Relaxed structures: SnGe2Sb6S3Te9

One point defect at a time was put into SnGe2Sb6S3Te9: Te-on-Sb antisite (site 2 of 4); Te vacancy (site 6 of 6); Sn interstitial. The perfect cell has 42 atoms. Its lattice was held, and the atoms relaxed.

SnGe2Sb6S3Te9 (Cm), relaxed in r2SCAN+rVV10:
{"group": "Cm", "cell": {"a": 7.238, "b": 12.543, "c": 13.997, "beta": 100.04}, "sites": [["Ge", "4b", 0.0709, 0.1666, 0.7132], ["S", "2a", 0.2132, 0.5, 0.135], ["S", "4b", 0.2109, 0.1673, 0.1341], ["Sb", "2a", 0.0045, 0, 0.0168], ["Sb", "2a", 0.4188, 0, 0.2555], ["Sb", "4b", 0.0062, 0.3338, 0.0169], ["Sb", "4b", 0.419, 0.3334, 0.2561], ["Sn", "2a", 0.0727, 0.5, 0.7191], ["Te", "2a", 0.1292, 0, 0.3809], ["Te", "2a", 0.2937, 0, 0.8899], ["Te", "2a", 0.3841, 0.5, 0.6068], ["Te", "4b", 0.1271, 0.3341, 0.3809], ["Te", "4b", 0.2975, 0.3321, 0.8902], ["Te", "4b", 0.3603, 0.1746, 0.6067]]}

A neutral Te-on-Sb antisite (site 2 of 4) in SnGe2Sb6S3Te9 (Cm), 42-atom cell, relaxed in r2SCAN+rVV10:
42
Lattice="-6.2681 3.6189 0.0074 6.2699 3.622 -0.0037 -2.0663 1.193 -27.5627" pbc="T T T"
Sb -4.053 4.725 -27.387
Sb 0.151 4.769 -27.391
Sb -8.248 4.762 -27.23
S -3.904 2.254 -25.802
S 0.001 2.342 -25.664
S -2.025 6.069 -25.66
Te -6.122 3.535 -23.984
Sb -1.983 3.529 -24.034
Sb 2.223 3.575 -24.037
Te -4.145 4.786 -22.305
Te 0.052 4.819 -22.309
Te -2.249 1.298 -22.199
Te -4.163 2.404 -19.178
Te -0.077 2.58 -19.238
Te -2.272 6.018 -19.235
Sn -6.358 3.671 -17.664
Ge -2.153 3.672 -17.745
Ge 2.014 3.651 -17.748
Te -2.163 1.249 -15.303
Te -0.051 4.844 -15.302
Te -4.219 4.863 -15.298
Sb -4.239 2.447 -13.554
Sb -0.052 2.438 -13.549
Sb -2.136 6.067 -13.545
S -6.318 3.648 -11.919
S 2.038 3.636 -11.941
S -2.128 3.658 -11.937
Sb -2.133 1.232 -10.262
Sb -4.223 4.85 -10.245
Sb -0.042 4.854 -10.249
Te -4.21 2.431 -8.523
Te -0.049 2.431 -8.534
Te -2.128 6.067 -8.53
Te -6.105 3.525 -5.428
Te 2.048 3.529 -5.402
Te -2.031 3.703 -5.398
Sn -2.024 1.169 -3.856
Ge -4.128 4.782 -3.942
Ge 0.065 4.806 -3.946
Te -4.055 2.341 -1.551
Te 0.116 2.379 -1.516
Te -2 5.951 -1.513

A neutral Te-on-Sb antisite (site 2 of 4) in SnGe2Sb6S3Te9 (Cm), 42-atom cell, relaxed in rVV10:
42
Lattice="-6.4025 3.6965 0.0091 6.4055 3.7017 -0.0045 -2.1053 1.2155 -27.6363" pbc="T T T"
Sb -4.158 4.844 -27.436
Sb 0.131 4.881 -27.44
Sb -8.445 4.876 -27.304
S -4.023 2.323 -25.811
S 0.023 2.409 -25.714
S -2.072 6.174 -25.71
Te -6.257 3.613 -23.952
Sb -2.026 3.607 -24.033
Sb 2.268 3.653 -24.037
Te -4.213 4.889 -22.267
Te 0.065 4.906 -22.271
Te -2.257 1.303 -22.175
Te -0.065 2.627 -19.389
Te -2.305 6.141 -19.385
Te -4.24 2.448 -19.324
Ge -2.184 3.743 -17.855
Ge 2.072 3.721 -17.86
Sn -6.482 3.743 -17.788
Te -2.195 1.267 -15.374
Te -0.036 4.938 -15.371
Te -4.292 4.96 -15.366
Sb -4.314 2.491 -13.593
Sb -0.039 2.484 -13.588
Sb -2.168 6.19 -13.583
S -2.157 3.73 -11.96
S 2.097 3.705 -11.964
S -6.437 3.717 -11.936
Sb -2.162 1.248 -10.22
Sb -4.298 4.945 -10.201
Sb -0.026 4.952 -10.206
Te -4.283 2.473 -8.459
Te -0.035 2.475 -8.472
Te -2.158 6.191 -8.468
Te -6.261 3.615 -5.533
Te 2.081 3.618 -5.522
Te -2.09 3.787 -5.518
Ge -4.229 4.895 -4.024
Ge 0.051 4.917 -4.029
Sn -2.091 1.207 -3.943
Te -4.171 2.408 -1.557
Te 0.1 2.44 -1.526
Te -2.06 6.091 -1.521

A neutral Te vacancy (site 6 of 6) in SnGe2Sb6S3Te9 (Cm), 42-atom cell, relaxed in r2SCAN+rVV10:
41
Lattice="-6.2681 3.6189 0.0074 6.2699 3.622 -0.0037 -2.0663 1.193 -27.5627" pbc="T T T"
Sb -2.107 1.216 -27.303
Sb -4.188 4.824 -27.298
Sb -0.002 4.837 -27.302
S -4.185 2.416 -25.669
S -0.016 2.438 -25.684
S -2.117 6.035 -25.68
Sb -6.279 3.625 -24.003
Sb -2.102 3.629 -24.001
Sb 2.077 3.628 -24.005
Te -2.094 1.209 -22.278
Te -4.204 4.828 -22.275
Te -0.014 4.849 -22.279
Te -4.203 2.427 -19.16
Te -0.045 2.586 -19.125
Te -2.26 5.987 -19.121
Ge -2.181 3.652 -17.687
Ge 2.017 3.684 -17.691
Sn -6.335 3.657 -17.503
Te 0.033 4.705 -15.322
Te -4.056 4.86 -15.318
Sb -0.061 1.987 -13.768
Sb -1.75 6.3 -13.764
Sb -3.981 2.299 -13.579
S -5.84 3.372 -12.25
S -2.151 3.598 -11.873
S 2.078 3.686 -11.877
Sb -2.084 1.203 -10.291
Sb 0.107 4.638 -10.296
Sb -3.962 4.829 -10.293
Te -4.105 2.37 -8.608
Te 0.036 2.367 -8.53
Te -2.03 6.027 -8.526
Te -6.196 3.577 -5.416
Te 1.956 3.588 -5.398
Te -2.127 3.753 -5.394
Sn -2.118 1.223 -3.857
Ge -4.212 4.844 -3.931
Ge -0.031 4.848 -3.935
Te -4.231 2.443 -1.49
Te -0.022 2.444 -1.486
Te -2.126 6.038 -1.482

A neutral Te vacancy (site 6 of 6) in SnGe2Sb6S3Te9 (Cm), 42-atom cell, relaxed in rVV10:
41
Lattice="-6.4025 3.6965 0.0091 6.4055 3.7017 -0.0045 -2.1053 1.2155 -27.6363" pbc="T T T"
Sb -2.121 1.224 -27.38
Sb -4.248 4.911 -27.377
Sb 0.028 4.925 -27.381
S -4.248 2.453 -25.724
S 0.015 2.465 -25.744
S -2.124 6.153 -25.74
Sb -6.387 3.688 -23.996
Sb -2.122 3.692 -23.992
Sb 2.148 3.693 -23.996
Te -2.115 1.221 -22.253
Te 0.016 4.936 -22.25
Te -4.264 4.917 -22.246
Te -4.264 2.462 -19.29
Te -0.031 2.601 -19.273
Te -2.265 6.124 -19.268
Ge -2.189 3.732 -17.788
Ge 2.079 3.731 -17.793
Sn -6.449 3.723 -17.635
Te -0.04 4.845 -15.341
Te -4.213 5.011 -15.336
Sb -0.155 2.231 -13.759
Sb -2.006 6.417 -13.755
Sb -4.195 2.422 -13.537
S -6.086 3.513 -12.137
S -2.15 3.668 -11.923
S 2.154 3.73 -11.928
Sb -2.162 1.248 -10.278
Sb 0.054 4.81 -10.248
Sb -4.136 4.946 -10.244
Te -4.215 2.433 -8.52
Te 0.05 2.411 -8.501
Te -2.06 6.149 -8.497
Te -6.286 3.629 -5.54
Te 2.063 3.634 -5.543
Te -2.113 3.795 -5.538
Sn -2.116 1.222 -3.956
Ge -4.243 4.919 -4.035
Ge 0.024 4.917 -4.04
Te -4.296 2.48 -1.52
Te 0.008 2.483 -1.521
Te -2.143 6.15 -1.516

A neutral Sn interstitial in SnGe2Sb6S3Te9 (Cm), 42-atom cell, relaxed in r2SCAN+rVV10:
43
Lattice="-6.2681 3.6189 0.0074 6.2699 3.622 -0.0037 -2.0663 1.193 -27.5627" pbc="T T T"
Sb -2.09 1.206 -27.107
Sb -4.162 4.796 -27.099
Sb 0.035 4.828 -27.103
S -4.147 2.394 -25.575
S 0.016 2.418 -25.58
S -2.085 6.018 -25.576
Sb -6.257 3.612 -23.919
Sb -2.061 3.615 -23.902
Sb 2.108 3.599 -23.905
Te -2.054 1.186 -22.211
Te -4.173 4.807 -22.198
Te 0.02 4.833 -22.202
Te -4.066 2.348 -19.279
Te 0.016 2.524 -19.288
Te -2.176 5.965 -19.284
Sn -6.25 3.608 -17.763
Ge -2.073 3.616 -17.823
Ge 2.102 3.609 -17.826
Te -2.09 1.207 -15.528
Te -4.143 4.825 -15.533
Te 0.02 4.797 -15.536
Sb -4.171 2.408 -13.807
Sb 0.018 2.39 -13.81
Sb -2.059 6.03 -13.806
S -6.246 3.606 -12.159
S -2.073 3.605 -12.168
S 2.112 3.615 -12.172
Sb -2.067 1.193 -10.622
Sb -4.151 4.818 -10.619
Sb 0.022 4.807 -10.622
Te -4.193 2.421 -8.852
Te 0.049 2.413 -8.837
Te -2.064 5.992 -8.833
Sn -2.084 1.203 -6.879
Te 1.979 3.571 -5.051
Te -6.168 3.561 -5.034
Te -2.101 3.741 -5.047
Ge -4.188 4.831 -3.534
Ge -0.007 4.833 -3.538
Sn -2.103 1.214 -3.339
Te -4.23 2.442 -1.326
Te 0.034 2.442 -1.318
Te -2.096 5.99 -1.314

A neutral Sn interstitial in SnGe2Sb6S3Te9 (Cm), 42-atom cell, relaxed in rVV10:
43
Lattice="-6.4025 3.6965 0.0091 6.4055 3.7017 -0.0045 -2.1053 1.2155 -27.6363" pbc="T T T"
Sb -2.134 1.232 -27.162
Sb -4.247 4.9 -27.158
Sb 0.039 4.929 -27.163
S -4.241 2.449 -25.609
S 0.019 2.475 -25.608
S -2.131 6.144 -25.603
Sb -6.384 3.686 -23.873
Sb -2.1 3.69 -23.861
Sb 2.16 3.675 -23.865
Te -2.099 1.212 -22.153
Te -4.266 4.912 -22.143
Te 0.019 4.94 -22.147
Te -4.151 2.396 -19.415
Te 0.023 2.563 -19.418
Te -2.205 6.097 -19.413
Sn -6.385 3.686 -17.865
Ge -2.117 3.692 -17.927
Ge 2.15 3.69 -17.931
Te -2.104 1.215 -15.6
Te -4.185 4.902 -15.6
Te 0.068 4.875 -15.604
Sb 0.027 2.446 -13.872
Sb -2.102 6.151 -13.867
Sb -4.251 2.454 -13.839
S -6.392 3.69 -12.168
S -2.107 3.656 -12.209
S 2.185 3.699 -12.214
Sb -2.072 1.196 -10.623
Sb -4.209 4.911 -10.607
Sb 0.048 4.892 -10.611
Te -4.352 2.513 -8.818
Te 0.079 2.487 -8.816
Te -2.111 6.086 -8.811
Sn -2.159 1.247 -6.933
Te 1.969 3.637 -5.156
Te -2.162 3.875 -5.152
Te -6.284 3.628 -5.139
Ge -4.297 4.945 -3.612
Ge -0.025 4.951 -3.616
Sn -2.164 1.249 -3.443
Te -4.316 2.492 -1.321
Te 0.03 2.485 -1.318
Te -2.134 6.13 -1.313
